Relaxed structures: In7P5As2

Biaxial strain was applied to In7P5As2 in the (100) plane. Positive strain is tensile. Indices refer to the conventional cell of the ordered crystal (I-4m2). On the cubic axes of the simpler crystal in which P and As aren't told apart, (100) is of the type {110}. The atoms and the rest of the lattice relaxed, so that the only stress is the imposed one.

In7P5As2 (I-4m2), relaxed in PBEsol (VASP):
{"group": "I-4m2", "cell": {"a": 4.203, "c": 41.495}, "sites": [["As", "4f", 0, 0.5, 0.1774], ["In", "2b", 0, 0, 0.5], ["In", "4e", 0, 0, 0.0699], ["In", "4e", 0, 0, 0.2149], ["In", "4e", 0, 0, 0.3601], ["P", "2d", 0, 0.5, 0.75], ["P", "4f", 0, 0.5, 0.035], ["P", "4f", 0, 0.5, 0.6049]]}

In7P5As2 (I-4m2), +1.5% biaxial strain in the (100) plane, relaxed in r2SCAN (VASP):
{"group": "Imm2", "cell": {"a": 4.178, "b": 4.282, "c": 42.32}, "sites": [["As", "2a", 0, 0, 0.6772], ["As", "2a", 0, 0, 0.8222], ["In", "2b", 0, 0.5, 0.0703], ["In", "2b", 0, 0.5, 0.2151], ["In", "2b", 0, 0.5, 0.3602], ["In", "2b", 0, 0.5, 0.5003], ["In", "2b", 0, 0.5, 0.6404], ["In", "2b", 0, 0.5, 0.7854], ["In", "2b", 0, 0.5, 0.9303], ["P", "2a", 0, 0, 0.1048], ["P", "2a", 0, 0, 0.2497], ["P", "2a", 0, 0, 0.3947], ["P", "2a", 0, 0, 0.5347], ["P", "2a", 0, 0, 0.9647]]}

In7P5As2 (I-4m2), +1.5% biaxial strain in the (100) plane, relaxed in PBEsol (VASP):
{"group": "Imm2", "cell": {"a": 4.161, "b": 4.266, "c": 42.117}, "sites": [["As", "2a", 0, 0, 0.6771], ["As", "2a", 0, 0, 0.8223], ["In", "2b", 0, 0.5, 0.0702], ["In", "2b", 0, 0.5, 0.2152], ["In", "2b", 0, 0.5, 0.3603], ["In", "2b", 0, 0.5, 0.5003], ["In", "2b", 0, 0.5, 0.6403], ["In", "2b", 0, 0.5, 0.7854], ["In", "2b", 0, 0.5, 0.9304], ["P", "2a", 0, 0, 0.1047], ["P", "2a", 0, 0, 0.2497], ["P", "2a", 0, 0, 0.3948], ["P", "2a", 0, 0, 0.5347], ["P", "2a", 0, 0, 0.9648]]}

In7P5As2 (I-4m2), +3% biaxial strain in the (100) plane, relaxed in r2SCAN (VASP):
{"group": "Imm2", "cell": {"a": 4.143, "b": 4.345, "c": 42.946}, "sites": [["As", "2a", 0, 0, 0.677], ["As", "2a", 0, 0, 0.822], ["In", "2b", 0, 0.5, 0.0705], ["In", "2b", 0, 0.5, 0.2153], ["In", "2b", 0, 0.5, 0.3603], ["In", "2b", 0, 0.5, 0.5005], ["In", "2b", 0, 0.5, 0.6406], ["In", "2b", 0, 0.5, 0.7856], ["In", "2b", 0, 0.5, 0.9305], ["P", "2a", 0, 0, 0.1046], ["P", "2a", 0, 0, 0.2495], ["P", "2a", 0, 0, 0.3945], ["P", "2a", 0, 0, 0.5345], ["P", "2a", 0, 0, 0.9645]]}

In7P5As2 (I-4m2), +3% biaxial strain in the (100) plane, relaxed in PBEsol (VASP):
{"group": "Imm2", "cell": {"a": 4.125, "b": 4.329, "c": 42.739}, "sites": [["As", "2b", 0, 0.5, 0.6769], ["As", "2b", 0, 0.5, 0.822], ["In", "2a", 0, 0, 0.0704], ["In", "2a", 0, 0, 0.2154], ["In", "2a", 0, 0, 0.3605], ["In", "2a", 0, 0, 0.5005], ["In", "2a", 0, 0, 0.6405], ["In", "2a", 0, 0, 0.7856], ["In", "2a", 0, 0, 0.9306], ["P", "2b", 0, 0.5, 0.1045], ["P", "2b", 0, 0.5, 0.2495], ["P", "2b", 0, 0.5, 0.3946], ["P", "2b", 0, 0.5, 0.5345], ["P", "2b", 0, 0.5, 0.9645]]}

In7P5As2 (I-4m2), +4.5% biaxial strain in the (100) plane, relaxed in r2SCAN (VASP):
{"group": "Imm2", "cell": {"a": 4.114, "b": 4.408, "c": 43.571}, "sites": [["As", "2b", 0, 0.5, 0.6768], ["As", "2b", 0, 0.5, 0.8218], ["In", "2a", 0, 0, 0.0706], ["In", "2a", 0, 0, 0.2155], ["In", "2a", 0, 0, 0.3605], ["In", "2a", 0, 0, 0.5006], ["In", "2a", 0, 0, 0.6408], ["In", "2a", 0, 0, 0.7858], ["In", "2a", 0, 0, 0.9306], ["P", "2b", 0, 0.5, 0.1045], ["P", "2b", 0, 0.5, 0.2494], ["P", "2b", 0, 0.5, 0.3943], ["P", "2b", 0, 0.5, 0.5344], ["P", "2b", 0, 0.5, 0.9644]]}

In7P5As2 (I-4m2), +4.5% biaxial strain in the (100) plane, relaxed in PBEsol (VASP):
{"group": "Imm2", "cell": {"a": 4.092, "b": 4.392, "c": 43.362}, "sites": [["As", "2a", 0, 0, 0.6767], ["As", "2a", 0, 0, 0.8218], ["In", "2b", 0, 0.5, 0.0706], ["In", "2b", 0, 0.5, 0.2156], ["In", "2b", 0, 0.5, 0.3607], ["In", "2b", 0, 0.5, 0.5007], ["In", "2b", 0, 0.5, 0.6407], ["In", "2b", 0, 0.5, 0.7858], ["In", "2b", 0, 0.5, 0.9308], ["P", "2a", 0, 0, 0.1043], ["P", "2a", 0, 0, 0.2493], ["P", "2a", 0, 0, 0.3944], ["P", "2a", 0, 0, 0.5343], ["P", "2a", 0, 0, 0.9644]]}

In7P5As2 (I-4m2), +4.5% biaxial strain in the (100) plane, other dimensions held, relaxed in r2SCAN (VASP):
{"group": "Imm2", "cell": {"a": 4.218, "b": 4.408, "c": 43.571}, "sites": [["As", "2b", 0, 0.5, 0.6771], ["As", "2b", 0, 0.5, 0.8221], ["In", "2a", 0, 0, 0.0703], ["In", "2a", 0, 0, 0.2152], ["In", "2a", 0, 0, 0.3602], ["In", "2a", 0, 0, 0.5003], ["In", "2a", 0, 0, 0.6405], ["In", "2a", 0, 0, 0.7855], ["In", "2a", 0, 0, 0.9304], ["P", "2b", 0, 0.5, 0.1047], ["P", "2b", 0, 0.5, 0.2497], ["P", "2b", 0, 0.5, 0.3946], ["P", "2b", 0, 0.5, 0.5346], ["P", "2b", 0, 0.5, 0.9647]]}

In7P5As2 (I-4m2), +4.5% biaxial strain in the (100) plane, other dimensions held, relaxed in PBEsol (VASP):
{"group": "Imm2", "cell": {"a": 4.203, "b": 4.392, "c": 43.362}, "sites": [["As", "2b", 0, 0.5, 0.677], ["As", "2b", 0, 0.5, 0.8221], ["In", "2a", 0, 0, 0.0703], ["In", "2a", 0, 0, 0.2153], ["In", "2a", 0, 0, 0.3604], ["In", "2a", 0, 0, 0.5004], ["In", "2a", 0, 0, 0.6404], ["In", "2a", 0, 0, 0.7855], ["In", "2a", 0, 0, 0.9305], ["P", "2b", 0, 0.5, 0.1046], ["P", "2b", 0, 0.5, 0.2496], ["P", "2b", 0, 0.5, 0.3947], ["P", "2b", 0, 0.5, 0.5346], ["P", "2b", 0, 0.5, 0.9647]]}
